Relaxed structures: GeSiO4

Films of GeSiO4 with (001) faces were cut to different thicknesses. Each has the bulk's composition, and bare surfaces. Indices refer to the conventional cell of the ordered crystal (P21/c). On the tetragonal axes of the simpler crystal in which Si and Ge aren't told apart, (001) is of the type {101}. The in-plane lattice was held at the bulk's, and all atoms relaxed.

The (001) surface of GeSiO4 (P21/c), 4.7 Å film, relaxed in PBE (Quantum ESPRESSO):
12
Lattice="5.1622 0 0 0 4.3619 0 0 0 16.925" pbc="T T F"
O 1.423 0.915 6.456
O 3.873 1.129 6.485
Si 2.675 0.612 7.439
Ge 0.115 1.544 7.408
O 0.31 3.233 7.807
O 2.903 3.471 7.996
O 2.398 1.29 8.929
O 4.991 1.053 9.118
Si 2.626 2.793 9.486
Ge 0.023 3.725 9.517
O 1.427 3.31 10.44
O 3.878 3.096 10.469

The (001) surface of GeSiO4 (P21/c), 7.1 Å film, relaxed in PBE (Quantum ESPRESSO):
18
Lattice="5.1622 0 0 0 4.3619 0 0 0 19.2811" pbc="T T F"
O 2.985 0.742 6.4
O 0.535 1.495 6.351
Si 1.614 0.625 7.272
Ge 4.219 1.712 7.252
O 0.777 3.712 7.86
O 3.369 3 8.092
O 1.833 1.242 8.854
O 4.352 1.037 8.979
Ge 0.599 0 9.641
Si 3.18 2.181 9.641
O 2.009 3.325 10.302
O 4.528 3.119 10.427
O 2.992 1.361 11.189
O 0.422 0.65 11.421
Ge 2.142 2.65 12.029
Si 4.747 3.737 12.01
O 0.664 2.867 12.93
O 3.376 3.62 12.881

The (001) surface of GeSiO4 (P21/c), 9.4 Å film, relaxed in PBE (Quantum ESPRESSO):
24
Lattice="5.1622 0 0 0 4.3619 0 0 0 21.6371" pbc="T T F"
O 3.085 0.717 6.42
O 0.633 1.467 6.383
Si 1.701 0.539 7.277
Ge 4.299 1.76 7.256
O 0.718 3.671 7.82
O 3.286 2.979 8.08
O 1.997 1.008 8.882
O 4.535 1.214 8.999
Ge 0.601 4.248 9.613
Si 3.199 2.186 9.658
O 1.796 3.005 10.336
O 4.312 3.379 10.454
O 3.109 1.198 11.184
O 0.463 0.824 11.301
Si 4.222 0.006 11.98
Ge 1.658 2.067 12.025
O 2.886 3.395 12.638
O 0.262 3.189 12.755
O 4.135 0.798 13.557
O 1.541 1.49 13.817
Si 0.558 2.72 14.36
Ge 3.123 3.94 14.381
O 4.336 2.898 15.217
O 1.626 3.648 15.254
